Relaxed structures: Cu4TiS4

Films of Cu4TiS4 with (001) faces were cut to different thicknesses. Each has the bulk's composition, and bare surfaces. Indices refer to the conventional cell of the ordered crystal (I-42m). The in-plane lattice was held at the bulk's, and all atoms relaxed.

The (001) surface of Cu4TiS4 (I-42m), 15.7 Å film, relaxed in PBEsol (GPAW):
27
Lattice="5.3701 0 0 0 5.3701 0 0 0 28.5553" pbc="T T F"
S 1.389 1.389 7.651
S 3.981 3.981 7.651
Cu 0 0 8.777
Cu 2.685 0 8.969
Cu 0 2.685 8.969
Ti 2.685 2.685 8.982
S 3.989 1.381 10.366
S 1.381 3.989 10.366
Cu 0 0 11.558
Cu 2.685 2.685 11.763
S 1.317 1.317 12.954
S 4.053 4.053 12.954
Ti 0 0 14.278
Cu 2.685 0 14.278
Cu 0 2.685 14.278
S 4.053 1.317 15.601
S 1.317 4.053 15.601
Cu 2.685 2.685 16.792
Cu 0 0 16.998
S 1.381 1.381 18.189
S 3.989 3.989 18.189
Cu 2.685 0 19.586
Cu 0 2.685 19.586
Ti 2.685 2.685 19.573
Cu 0 0 19.778
S 3.981 1.389 20.904
S 1.389 3.981 20.904
